Relaxed structures: InGaO3

Biaxial strain was applied to InGaO3 in the (11-20) plane. Positive strain is tensile. The atoms and the rest of the lattice relaxed, so that the only stress is the imposed one.

InGaO3 (R3c), relaxed in LDA (CP2K):
{"group": "R3c", "cell": {"a": 5.242, "c": 13.687}, "sites": [["Ga", "6a", 0, 0, 0.3545], ["In", "6a", 0, 0, 0.1354], ["O", "18b", 0.0566, 0.3521, 0.92]]}

InGaO3 (R3c), -1.6% biaxial strain in the (11-20) plane, relaxed in r2SCAN (VASP):
{"group": "Cc", "cell": {"a": 8.973, "b": 5.332, "c": 5.431, "beta": 123.42}, "sites": [["Ga", "4a", 0.1029, 0.251, 0.062], ["In", "4a", 0.3858, 0.248, 0.9042], ["O", "4a", 0.023, 0.0456, 0.2602], ["O", "4a", 0.1424, 0.4274, 0.7608], ["O", "4a", 0.3459, 0.1303, 0.2629]]}

InGaO3 (R3c), -1.6% biaxial strain in the (11-20) plane, relaxed in PBEsol (VASP):
{"group": "Cc", "cell": {"a": 8.977, "b": 5.336, "c": 5.429, "beta": 123.45}, "sites": [["Ga", "4a", 0.1034, 0.2511, 0.0636], ["In", "4a", 0.3857, 0.248, 0.904], ["O", "4a", 0.0226, 0.0453, 0.2596], ["O", "4a", 0.1422, 0.4268, 0.7605], ["O", "4a", 0.3461, 0.13, 0.2623]]}

InGaO3 (R3c), -1.6% biaxial strain in the (11-20) plane, relaxed in LDA (CP2K):
{"group": "Cc", "cell": {"a": 8.934, "b": 5.311, "c": 5.387, "beta": 123.56}, "sites": [["Ga", "4a", 0.1036, 0.251, 0.0641], ["In", "4a", 0.3848, 0.248, 0.9012], ["O", "4a", 0.0231, 0.0442, 0.2604], ["O", "4a", 0.1419, 0.4268, 0.7612], ["O", "4a", 0.3466, 0.1306, 0.2631]]}

InGaO3 (R3c), -0.8% biaxial strain in the (11-20) plane, relaxed in r2SCAN (VASP):
{"group": "Cc", "cell": {"a": 9.046, "b": 5.298, "c": 5.475, "beta": 123.42}, "sites": [["Ga", "4a", 0.1034, 0.2505, 0.0616], ["In", "4a", 0.3861, 0.249, 0.9067], ["O", "4a", 0.0226, 0.0464, 0.26], ["O", "4a", 0.1423, 0.4272, 0.7604], ["O", "4a", 0.3456, 0.1302, 0.2614]]}

InGaO3 (R3c), -0.8% biaxial strain in the (11-20) plane, relaxed in PBEsol (VASP):
{"group": "Cc", "cell": {"a": 9.05, "b": 5.301, "c": 5.473, "beta": 123.45}, "sites": [["Ga", "4a", 0.1039, 0.2506, 0.0634], ["In", "4a", 0.386, 0.249, 0.9065], ["O", "4a", 0.0222, 0.046, 0.2594], ["O", "4a", 0.1421, 0.4266, 0.7599], ["O", "4a", 0.3458, 0.1299, 0.2608]]}

InGaO3 (R3c), -0.8% biaxial strain in the (11-20) plane, relaxed in LDA (CP2K):
{"group": "Cc", "cell": {"a": 9.007, "b": 5.277, "c": 5.431, "beta": 123.56}, "sites": [["Ga", "4a", 0.104, 0.2506, 0.0638], ["In", "4a", 0.3851, 0.249, 0.9037], ["O", "4a", 0.0227, 0.0449, 0.2602], ["O", "4a", 0.1418, 0.4265, 0.7607], ["O", "4a", 0.3464, 0.1306, 0.2616]]}

InGaO3 (R3c), +0.8% biaxial strain in the (11-20) plane, relaxed in r2SCAN (VASP):
{"group": "Cc", "cell": {"a": 9.192, "b": 5.232, "c": 5.564, "beta": 123.42}, "sites": [["Ga", "4a", 0.1046, 0.2494, 0.062], ["In", "4a", 0.3866, 0.2509, 0.9115], ["O", "4a", 0.0218, 0.0477, 0.2596], ["O", "4a", 0.1422, 0.4267, 0.7589], ["O", "4a", 0.3448, 0.1296, 0.2581]]}

InGaO3 (R3c), +0.8% biaxial strain in the (11-20) plane, relaxed in PBEsol (VASP):
{"group": "Cc", "cell": {"a": 9.196, "b": 5.233, "c": 5.562, "beta": 123.45}, "sites": [["Ga", "4a", 0.1051, 0.2493, 0.0633], ["In", "4a", 0.3865, 0.2509, 0.9113], ["O", "4a", 0.0214, 0.0473, 0.2592], ["O", "4a", 0.142, 0.4262, 0.7585], ["O", "4a", 0.345, 0.1295, 0.2577]]}

InGaO3 (R3c), +0.8% biaxial strain in the (11-20) plane, relaxed in LDA (CP2K):
{"group": "Cc", "cell": {"a": 9.152, "b": 5.207, "c": 5.519, "beta": 123.56}, "sites": [["Ga", "4a", 0.1051, 0.2494, 0.0635], ["In", "4a", 0.3856, 0.2509, 0.9086], ["O", "4a", 0.0219, 0.0464, 0.26], ["O", "4a", 0.1417, 0.426, 0.7594], ["O", "4a", 0.3457, 0.1304, 0.2586]]}

InGaO3 (R3c), +1.6% biaxial strain in the (11-20) plane, relaxed in r2SCAN (VASP):
{"group": "Cc", "cell": {"a": 9.265, "b": 5.198, "c": 5.608, "beta": 123.42}, "sites": [["Ga", "4a", 0.1054, 0.2486, 0.0621], ["In", "4a", 0.3868, 0.2518, 0.9139], ["O", "4a", 0.0213, 0.0482, 0.2595], ["O", "4a", 0.1422, 0.4266, 0.7581], ["O", "4a", 0.3443, 0.1292, 0.2564]]}

InGaO3 (R3c), +1.6% biaxial strain in the (11-20) plane, relaxed in PBEsol (VASP):
{"group": "Cc", "cell": {"a": 9.269, "b": 5.199, "c": 5.606, "beta": 123.45}, "sites": [["Ga", "4a", 0.1058, 0.2485, 0.0634], ["In", "4a", 0.3867, 0.2518, 0.9136], ["O", "4a", 0.021, 0.0478, 0.2593], ["O", "4a", 0.142, 0.426, 0.7576], ["O", "4a", 0.3445, 0.1292, 0.2561]]}

InGaO3 (R3c), +1.6% biaxial strain in the (11-20) plane, relaxed in LDA (CP2K):
{"group": "Cc", "cell": {"a": 9.225, "b": 5.173, "c": 5.562, "beta": 123.56}, "sites": [["Ga", "4a", 0.1058, 0.2487, 0.0634], ["In", "4a", 0.3858, 0.2518, 0.911], ["O", "4a", 0.0215, 0.047, 0.2601], ["O", "4a", 0.1417, 0.4258, 0.7586], ["O", "4a", 0.3452, 0.1302, 0.2569]]}

InGaO3 (R3c), +1.6% biaxial strain in the (11-20) plane, other dimensions held, relaxed in r2SCAN (VASP):
{"group": "Cc", "cell": {"a": 9.265, "b": 5.265, "c": 5.608, "beta": 123.42}, "sites": [["Ga", "4a", 0.1053, 0.2491, 0.0637], ["In", "4a", 0.3874, 0.2509, 0.9142], ["O", "4a", 0.0207, 0.0479, 0.2583], ["O", "4a", 0.1423, 0.4263, 0.7574], ["O", "4a", 0.3442, 0.1283, 0.2565]]}

InGaO3 (R3c), +1.6% biaxial strain in the (11-20) plane, other dimensions held, relaxed in PBEsol (VASP):
{"group": "Cc", "cell": {"a": 9.269, "b": 5.267, "c": 5.606, "beta": 123.45}, "sites": [["Ga", "4a", 0.1057, 0.2491, 0.0649], ["In", "4a", 0.3874, 0.2509, 0.914], ["O", "4a", 0.0203, 0.0475, 0.258], ["O", "4a", 0.1421, 0.4257, 0.7569], ["O", "4a", 0.3445, 0.1282, 0.2562]]}

InGaO3 (R3c), +1.6% biaxial strain in the (11-20) plane, other dimensions held, relaxed in LDA (CP2K):
{"group": "Cc", "cell": {"a": 9.225, "b": 5.242, "c": 5.562, "beta": 123.56}, "sites": [["Ga", "4a", 0.1056, 0.2492, 0.0648], ["In", "4a", 0.3865, 0.2509, 0.9113], ["O", "4a", 0.0208, 0.0466, 0.2588], ["O", "4a", 0.1418, 0.4255, 0.7579], ["O", "4a", 0.3452, 0.1291, 0.2571]]}
